Relaxed structures: InGa5PSb5

The amount of Si in InGa5PSb5 was varied, by putting it in place of one Ga atom (site 1 of 5) in cells of 24 and 12 atoms. In each cell the atoms and the lattice relaxed.

Si substituting for Ga (site 1 of 5) in InGa5PSb5 (Pmm2), 10% Si, spin-polarized, relaxed in PBEsol (VASP):
24
Lattice="-4.2848 4.349 0 -4.2848 -4.349 0 4.2848 0 17.9272" pbc="T T T"
Sb -6.455 0 1.03
Sb -2.115 0 1.03
In -2.142 -2.174 2.763
In -2.142 2.174 2.763
Sb -4.285 -2.148 4.525
Sb -4.285 2.148 4.525
Ga 0 0 6.005
Ga -4.285 0 6.064
Sb -6.444 0 7.578
Sb -2.125 0 7.578
Ga -2.142 -2.174 9.097
Ga -2.142 2.174 9.097
Sb 0 -2.195 10.639
Sb 0 2.195 10.639
Ga 0 0 12.115
Ga -4.285 0 12.197
Sb -2.106 0 13.69
Sb 2.106 0 13.69
Ga -2.142 -2.174 15.189
Ga -2.142 2.174 15.189
P 0 -2.249 16.404
P 0 2.249 16.404
Si -4.285 0 17.448
Ga 0 0 17.397

Si substituting for Ga (site 1 of 5) in InGa5PSb5 (Pmm2), 20% Si, relaxed in PBEsol (VASP):
12
Lattice="4.2583 0 0 0 4.4415 0 0 0 17.4706" pbc="T T T"
Sb 2.129 0 0.909
In 2.129 2.221 2.592
Sb 0 2.221 4.365
Ga 0 0 5.836
Sb 2.129 0 7.39
Ga 2.129 2.221 8.87
Sb 0 2.221 10.423
Ga 0 0 11.902
Sb 2.129 0 13.445
Ga 2.129 2.221 14.892
P 0 2.221 16.109
Si 0 0 16.826
